Relaxed structures: ReB2

In ReB2, every Re atom was replaced by Mo or Os. Each began in the structure of ReB2, and the atoms and the lattice relaxed within its symmetry.

MoB2 (P63/mmc), relaxed in PBEsol (VASP):
{"group": "P6_3/mmc", "cell": {"a": 2.907, "c": 7.699}, "sites": [["B", "4f", "1/3", "2/3", 0.5413], ["Mo", "2c", "1/3", "2/3", 0.25]]}

MoB2 (P63/mmc), relaxed in PBE (ABINIT):
{"group": "P6_3/mmc", "cell": {"a": 2.926, "c": 7.746}, "sites": [["B", "4f", "1/3", "2/3", 0.5406], ["Mo", "2c", "1/3", "2/3", 0.25]]}

OsB2 (P63/mmc), relaxed in PBE (ABINIT):
{"group": "P6_3/mmc", "cell": {"a": 2.94, "c": 7.335}, "sites": [["B", "4f", "1/3", "2/3", 0.5524], ["Os", "2c", "1/3", "2/3", 0.25]]}
